Relaxed structures: PdIn

Biaxial strain was applied to PdIn in the (111) plane. Positive strain is tensile. The atoms and the rest of the lattice relaxed, so that the only stress is the imposed one.

PdIn (Pm-3m), relaxed in WC (Quantum ESPRESSO):
{"group": "Pm-3m", "cell": {"a": 3.25}, "sites": [["In", "1b", 0.5, 0.5, 0.5], ["Pd", "1a", 0, 0, 0]]}

PdIn (Pm-3m), relaxed in TM (VASP):
{"group": "Pm-3m", "cell": {"a": 3.251}, "sites": [["In", "1b", 0.5, 0.5, 0.5], ["Pd", "1a", 0, 0, 0]]}

PdIn (Pm-3m), relaxed in M06-SX (VASP):
{"group": "Pm-3m", "cell": {"a": 3.282}, "sites": [["In", "1b", 0.5, 0.5, 0.5], ["Pd", "1a", 0, 0, 0]]}

PdIn (Pm-3m), -2% biaxial strain in the (111) plane, relaxed in r2SCAN (our DFT code):
{"group": "R-3m", "cell": {"a": 4.527, "c": 5.772}, "sites": [["In", "3b", 0, 0, 0.5], ["Pd", "3a", 0, 0, 0]]}

PdIn (Pm-3m), -2% biaxial strain in the (111) plane, relaxed in PBEsol (our DFT code):
{"group": "R-3m", "cell": {"a": 4.5, "c": 5.742}, "sites": [["In", "3b", 0, 0, 0.5], ["Pd", "3a", 0, 0, 0]]}

PdIn (Pm-3m), -2% biaxial strain in the (111) plane, relaxed in WC (Quantum ESPRESSO):
{"group": "R-3m", "cell": {"a": 4.504, "c": 5.755}, "sites": [["In", "3b", 0, 0, 0.5], ["Pd", "3a", 0, 0, 0]]}

PdIn (Pm-3m), -2% biaxial strain in the (111) plane, relaxed in r2SCAN+rVV10 (VASP):
{"group": "R-3m", "cell": {"a": 4.517, "c": 5.756}, "sites": [["In", "3b", 0, 0, 0.5], ["Pd", "3a", 0, 0, 0]]}

PdIn (Pm-3m), -2% biaxial strain in the (111) plane, relaxed in TM (VASP):
{"group": "R-3m", "cell": {"a": 4.505, "c": 5.735}, "sites": [["In", "3b", 0, 0, 0.5], ["Pd", "3a", 0, 0, 0]]}

PdIn (Pm-3m), -2% biaxial strain in the (111) plane, relaxed in HSE06 (our DFT code):
{"group": "R-3m", "cell": {"a": 4.533, "c": 5.802}, "sites": [["In", "3b", 0, 0, 0.5], ["Pd", "3a", 0, 0, 0]]}

PdIn (Pm-3m), -2% biaxial strain in the (111) plane, relaxed in LDA (SIESTA):
{"group": "R-3m", "cell": {"a": 4.477, "c": 5.714}, "sites": [["In", "3b", 0, 0, 0.5], ["Pd", "3a", 0, 0, 0]]}

PdIn (Pm-3m), -1% biaxial strain in the (111) plane, relaxed in r2SCAN (our DFT code):
{"group": "R-3m", "cell": {"a": 4.574, "c": 5.714}, "sites": [["In", "3b", 0, 0, 0.5], ["Pd", "3a", 0, 0, 0]]}

PdIn (Pm-3m), -1% biaxial strain in the (111) plane, relaxed in PBEsol (our DFT code):
{"group": "R-3m", "cell": {"a": 4.545, "c": 5.677}, "sites": [["In", "3b", 0, 0, 0.5], ["Pd", "3a", 0, 0, 0]]}

PdIn (Pm-3m), -1% biaxial strain in the (111) plane, relaxed in WC (Quantum ESPRESSO):
{"group": "R-3m", "cell": {"a": 4.55, "c": 5.685}, "sites": [["In", "3b", 0, 0, 0.5], ["Pd", "3a", 0, 0, 0]]}

PdIn (Pm-3m), -1% biaxial strain in the (111) plane, relaxed in r2SCAN+rVV10 (VASP):
{"group": "R-3m", "cell": {"a": 4.563, "c": 5.7}, "sites": [["In", "3b", 0, 0, 0.5], ["Pd", "3a", 0, 0, 0]]}

PdIn (Pm-3m), -1% biaxial strain in the (111) plane, relaxed in TM (VASP):
{"group": "R-3m", "cell": {"a": 4.551, "c": 5.678}, "sites": [["In", "3b", 0, 0, 0.5], ["Pd", "3a", 0, 0, 0]]}

PdIn (Pm-3m), -1% biaxial strain in the (111) plane, relaxed in HSE06 (our DFT code):
{"group": "R-3m", "cell": {"a": 4.579, "c": 5.711}, "sites": [["In", "3b", 0, 0, 0.5], ["Pd", "3a", 0, 0, 0]]}

PdIn (Pm-3m), -1% biaxial strain in the (111) plane, relaxed in LDA (SIESTA):
{"group": "R-3m", "cell": {"a": 4.522, "c": 5.649}, "sites": [["In", "3b", 0, 0, 0.5], ["Pd", "3a", 0, 0, 0]]}

PdIn (Pm-3m), +1% biaxial strain in the (111) plane, relaxed in r2SCAN (our DFT code):
{"group": "R-3m", "cell": {"a": 4.666, "c": 5.602}, "sites": [["In", "3b", 0, 0, 0.5], ["Pd", "3a", 0, 0, 0]]}

PdIn (Pm-3m), +1% biaxial strain in the (111) plane, relaxed in PBEsol (our DFT code):
{"group": "R-3m", "cell": {"a": 4.637, "c": 5.568}, "sites": [["In", "3b", 0, 0, 0.5], ["Pd", "3a", 0, 0, 0]]}

PdIn (Pm-3m), +1% biaxial strain in the (111) plane, relaxed in WC (Quantum ESPRESSO):
{"group": "R-3m", "cell": {"a": 4.642, "c": 5.574}, "sites": [["In", "3b", 0, 0, 0.5], ["Pd", "3a", 0, 0, 0]]}

PdIn (Pm-3m), +1% biaxial strain in the (111) plane, relaxed in r2SCAN+rVV10 (VASP):
{"group": "R-3m", "cell": {"a": 4.655, "c": 5.59}, "sites": [["In", "3b", 0, 0, 0.5], ["Pd", "3a", 0, 0, 0]]}

PdIn (Pm-3m), +1% biaxial strain in the (111) plane, relaxed in TM (VASP):
{"group": "R-3m", "cell": {"a": 4.643, "c": 5.58}, "sites": [["In", "3b", 0, 0, 0.5], ["Pd", "3a", 0, 0, 0]]}

PdIn (Pm-3m), +1% biaxial strain in the (111) plane, relaxed in HSE06 (our DFT code):
{"group": "R-3m", "cell": {"a": 4.672, "c": 5.624}, "sites": [["In", "3b", 0, 0, 0.5], ["Pd", "3a", 0, 0, 0]]}

PdIn (Pm-3m), +1% biaxial strain in the (111) plane, relaxed in LDA (SIESTA):
{"group": "R-3m", "cell": {"a": 4.614, "c": 5.541}, "sites": [["In", "3b", 0, 0, 0.5], ["Pd", "3a", 0, 0, 0]]}

PdIn (Pm-3m), +2% biaxial strain in the (111) plane, relaxed in r2SCAN (our DFT code):
{"group": "R-3m", "cell": {"a": 4.712, "c": 5.565}, "sites": [["In", "3b", 0, 0, 0.5], ["Pd", "3a", 0, 0, 0]]}

PdIn (Pm-3m), +2% biaxial strain in the (111) plane, relaxed in PBEsol (our DFT code):
{"group": "R-3m", "cell": {"a": 4.683, "c": 5.531}, "sites": [["In", "3b", 0, 0, 0.5], ["Pd", "3a", 0, 0, 0]]}

PdIn (Pm-3m), +2% biaxial strain in the (111) plane, relaxed in WC (Quantum ESPRESSO):
{"group": "R-3m", "cell": {"a": 4.688, "c": 5.535}, "sites": [["In", "3b", 0, 0, 0.5], ["Pd", "3a", 0, 0, 0]]}

PdIn (Pm-3m), +2% biaxial strain in the (111) plane, relaxed in r2SCAN+rVV10 (VASP):
{"group": "R-3m", "cell": {"a": 4.701, "c": 5.552}, "sites": [["In", "3b", 0, 0, 0.5], ["Pd", "3a", 0, 0, 0]]}

PdIn (Pm-3m), +2% biaxial strain in the (111) plane, relaxed in TM (VASP):
{"group": "R-3m", "cell": {"a": 4.689, "c": 5.546}, "sites": [["In", "3b", 0, 0, 0.5], ["Pd", "3a", 0, 0, 0]]}

PdIn (Pm-3m), +2% biaxial strain in the (111) plane, relaxed in M06-SX (VASP):
{"group": "R-3m", "cell": {"a": 4.734, "c": 5.588}, "sites": [["In", "3b", 0, 0, 0.5], ["Pd", "3a", 0, 0, 0]]}

PdIn (Pm-3m), +2% biaxial strain in the (111) plane, relaxed in HSE06 (our DFT code):
{"group": "R-3m", "cell": {"a": 4.718, "c": 5.579}, "sites": [["In", "3b", 0, 0, 0.5], ["Pd", "3a", 0, 0, 0]]}

PdIn (Pm-3m), +2% biaxial strain in the (111) plane, relaxed in LDA (SIESTA):
{"group": "R-3m", "cell": {"a": 4.659, "c": 5.503}, "sites": [["In", "3b", 0, 0, 0.5], ["Pd", "3a", 0, 0, 0]]}

PdIn (Pm-3m), +2% biaxial strain in the (111) plane, other dimensions held, relaxed in r2SCAN (our DFT code):
{"group": "R-3m", "cell": {"a": 4.712, "c": 5.658}, "sites": [["In", "3b", 0, 0, 0.5], ["Pd", "3a", 0, 0, 0]]}

PdIn (Pm-3m), +2% biaxial strain in the (111) plane, other dimensions held, relaxed in PBEsol (our DFT code):
{"group": "R-3m", "cell": {"a": 4.683, "c": 5.623}, "sites": [["In", "3b", 0, 0, 0.5], ["Pd", "3a", 0, 0, 0]]}

PdIn (Pm-3m), +2% biaxial strain in the (111) plane, other dimensions held, relaxed in WC (Quantum ESPRESSO):
{"group": "R-3m", "cell": {"a": 4.688, "c": 5.629}, "sites": [["In", "3b", 0, 0, 0.5], ["Pd", "3a", 0, 0, 0]]}

PdIn (Pm-3m), +2% biaxial strain in the (111) plane, other dimensions held, relaxed in r2SCAN+rVV10 (VASP):
{"group": "R-3m", "cell": {"a": 4.701, "c": 5.645}, "sites": [["In", "3b", 0, 0, 0.5], ["Pd", "3a", 0, 0, 0]]}

PdIn (Pm-3m), +2% biaxial strain in the (111) plane, other dimensions held, relaxed in TM (VASP):
{"group": "R-3m", "cell": {"a": 4.689, "c": 5.63}, "sites": [["In", "3b", 0, 0, 0.5], ["Pd", "3a", 0, 0, 0]]}

PdIn (Pm-3m), +2% biaxial strain in the (111) plane, other dimensions held, relaxed in HSE06 (our DFT code):
{"group": "R-3m", "cell": {"a": 4.718, "c": 5.665}, "sites": [["In", "3b", 0, 0, 0.5], ["Pd", "3a", 0, 0, 0]]}

PdIn (Pm-3m), +2% biaxial strain in the (111) plane, other dimensions held, relaxed in LDA (SIESTA):
{"group": "R-3m", "cell": {"a": 4.659, "c": 5.595}, "sites": [["In", "3b", 0, 0, 0.5], ["Pd", "3a", 0, 0, 0]]}
